Computed properties of AuGeTaO5 (C2/c)

This crystal was built from AgGeTaO5 (C2/c) by replacing Ag by Au.

We optimised the atoms and lattice with plane-wave r2SCAN in our DFT code, keeping the symmetry. We then ran the hybrid HSE06 (our DFT code) and the hybrid DSH+SOC (our DFT code) on the result. For comparison we relaxed it with PBEsol (our DFT code).

Computing times, on virtual CPUs of a shared AMD EPYC server
Method | k-points | One run
r2SCAN (our DFT code) | 5×5×4 | 91 s on 1 CPU
PBEsol (our DFT code) | 5×5×4 | 47 s on 1 CPU
r2SCAN+D3(BJ)-ATM (our DFT code) | 5×5×4 | 45 s on 1 CPU
v2-sregTM (VASP) | 5×5×4 | not given
HSE06 (our DFT code) | 3×3×2 | 64 s on 1 CPU
DSH+SOC (our DFT code) | 3×3×2 | 3.4 min on 4 CPUs
HSE06+BSE (VASP) | 5×5×4 | not given
One run is the wall time to compute the 16-atom cell from scratch, at fixed geometry with those k-points, plus any analysis of its bands, orbitals and charges, which differs between methods. One run of DSH+SOC (our DFT code) leaves out the run for its permittivity. The time of a method with +BSE in its name includes its semilocal bands and screening, but not the run whose gap it borrows.

A machine-learned potential finds that this structure, once disturbed, distorts and gains at least 34 meV per atom. DSH is the doubly screened hybrid on PBE, with full exact exchange at short range, a share 1/ε∞ at long range, and a range that follows from the valence electrons' density. By the cell's electronic permittivity in r2SCAN, 1/ε∞ is 21.5%.

Monoclinic, C2/c (No. 15), with a = 7.360 Å, b = 8.814 Å, c = 7.690 Å, β = 117.8°
O 4e (0, 0.065, 3/4), 8f (0.058, 0.208, 0.103), 8f (0.300, 0.045, 0.617)
Ge 4e (0, 0.328, 1/4)
Au 4e (0, 0.684, 1/4)
Ta 4a (0, 0, 0)

Ta has 6 O at 1.96 to 2.01 Å; Ge has 4 O at 1.74 to 1.75 Å; Au has 3 O at 2.21 to 2.42 Å.

At 0 K, r2SCAN finds it unstable, with imaginary vibration at the zone centre (down to 128i cm⁻¹).

Band gap (eV): r2SCAN gives 1.70, HSE06 gives 2.86, PBEsol gives 1.55, DSH+SOC gives 3.70
Formation energy (eV/atom): r2SCAN gives −1.847, PBEsol gives −1.695
Volume per atom (Å³): r2SCAN gives 13.79, PBEsol gives 13.95
Harmonic-mean electron mass (m_e): r2SCAN gives 0.571, PBEsol gives 0.628
Harmonic-mean hole mass (m_e): r2SCAN gives 3.64
Mean electronic permittivity: r2SCAN gives 4.66, PBEsol gives 5.30
Highest TO phonon at Γ (cm⁻¹): r2SCAN gives 928, PBEsol gives 907

In r2SCAN the gap is indirect; the valence edge is mainly Au d and O p. Excitons were added by the Bethe-Salpeter equation (HSE06+BSE, in VASP), on r2SCAN bands moved rigidly to the gap of HSE06. In tests, such excitons' binding energies lay 10 to 90% above those of published calculations. The ions are held still. In a polar crystal their screening weakens the real binding, at times severalfold if it is well under 1 eV. HSE06's gap is often 1 to 3 eV too narrow in a wide-gap crystal, and about 1 eV in a thin film, which puts the excitons too low by as much, and an index up to 15% too high. In HSE06+BSE, the lowest direct exciton's binding energy is 0.65 eV and the lowest bright exciton's energy is 2.54 eV. The binding energy counts from the smallest direct gap, and that exciton is dark or weak.